Computed properties of BaCa3ZnAg (Imm2)

This crystal was modelled from BaSr3Zn2 (P4mm) by replacing Sr by Ca, then replacing 50% of the Zn by Ag in an ordered pattern.

How was it computed?
Structure relaxed by r2SCAN in our DFT code. Relaxed separately: the hybrid HSE06 (our DFT code) and PBEsol (our DFT code).

Computing times, on virtual CPUs of a shared AMD EPYC server
Method | k-points | One run
r2SCAN (our DFT code) | 6×6×6 | 1.9 min on 2 CPUs
PBEsol (our DFT code) | 6×6×6 | 3.2 min on 1 CPU
MS-B86bl (VASP) | 6×6×6 | not given
r2SCAN+SOC (our DFT code) | 6×6×6 | 2.3 min on 6 CPUs
HSE06 (our DFT code) | 6×6×6 | 88 s on 16 CPUs
HISS (our DFT code) | 6×6×6 | 1.7 min on 16 CPUs
One run is the wall time to compute the 12-atom cell from scratch, at fixed geometry with those k-points, plus any analysis of its bands, orbitals and charges, which differs between methods.

HSE06 tends to make a metal's bands too wide and its moments too large, so a GGA is often nearer to measurement. The density of states is a broadened average over interpolated bands, and can be 20% or more from the value at the Fermi level itself.

What does the calculation predict?
Property | Method and value
Formation energy (eV/atom) | r2SCAN gives −0.152, HSE06 gives −0.130, PBEsol gives −0.149
Volume per atom (Å³) | r2SCAN gives 33.36, HSE06 gives 34.62, PBEsol gives 31.61
Bulk modulus (GPa) | PBEsol gives 24
Density of states within 0.4 eV of E_F (states/eV per atom) | r2SCAN gives 0.84, HSE06 gives 0.75, PBEsol gives 0.87

It has no band gap in r2SCAN. It has none in HSE06 or HISS either.

What is known of its stability?
At 0 K, r2SCAN finds no imaginary vibration at the zone centre. Its r2SCAN energy of mixing from BaCa3Zn2 and BaCa3Ag2 in the P4mm structure is +6 meV/atom.

Where are the atoms?
{"space_group": "Imm2 (No. 44)", "abc_angstrom": [5.401, 5.403, 27.438], "angles": [90, 90, 90], "sites": [["Ag", "2a", 0, 0, 0.31], ["Zn", "2a", 0, 0, 0.8106], ["Ag", "2b", 0.5, 0, 0.0813], ["Zn", "2b", 0, 0.5, 0.0806], ["Ca", "2a", 0, 0, 0.1386], ["Ca", "2a", 0, 0, 0.6398], ["Ca", "2b", 0.5, 0, 0.2471], ["Ca", "2b", 0, 0.5, 0.2462], ["Ca", "2b", 0.5, 0, 0.3745], ["Ca", "2b", 0, 0.5, 0.374], ["Ba", "2a", 0, 0, 0.9997], ["Ba", "2a", 0, 0, 0.5026]]}